Relaxed structures: MgHfN2

In MgHfN2, every Mg atom was replaced by Ca or Zn. Each began in the structure of MgHfN2, and the atoms and the lattice relaxed within its symmetry.

MgHfN2 (I41/amd), relaxed in PBEsol (VASP):
{"group": "I4_1/amd", "origin": 2, "cell": {"a": 4.398, "c": 9.083}, "sites": [["Hf", "4a", 0, 0.25, 0.875], ["Mg", "4b", 0, 0.25, 0.375], ["N", "8e", 0, 0.25, 0.1148]]}
